Monoclinic Mg3Al5 from first principles

Mg3Al5 was built from Cd3Al5 (P2/m; itself made from Al by substitution) by replacing Cd by Mg.

How was it computed?
VASP relaxed the cell in r2SCAN, with PBE PAW potentials (Mg, Al), a 520 eV cutoff, Gaussian smearing of 0.1 eV.

Computing times, on virtual CPUs of a shared Intel Xeon server
Method | k-points | One run
r2SCAN (VASP) | 7×12×4 | 5.5 min on 2 CPUs
One run is the wall time to compute the 8-atom cell from scratch, at fixed geometry with those k-points, plus any analysis of its bands, orbitals and charges, which differs between methods.

In a related crystal, the density of states at E_F still moved on a denser k-mesh. The density of states is a broadened average over interpolated bands, and can be 20% or more from the value at the Fermi level itself.

Where are the atoms?
The crystal is monoclinic (P2/m). Its primitive cell in POSCAR format:
Mg3Al5
1.0
5.1129 0 -0.0102
0 2.933 0
-0.0654 0 9.6145
Al Mg
5 3
Direct
0 0 0
0.3251 0 0.2409
0 0 0.5
0.5 0.5 0
0.6749 0 0.7591
0.168 0.5 0.7526
0.832 0.5 0.2474
0.5 0.5 0.5

What does the calculation predict?
Method | Formation energy (eV/atom) | Volume per atom (Å³) | Density of states at E_F (states/eV per atom)
r2SCAN | 0.030 | 18.02 | 0.36

It has no band gap in r2SCAN, and the states at the Fermi level are mainly Al p and Al s. The machine-learned potential SevenNet-0 has no result, as it relaxes the parent to another structure.

What is known of its stability?
In r2SCAN it is unstable against its elements.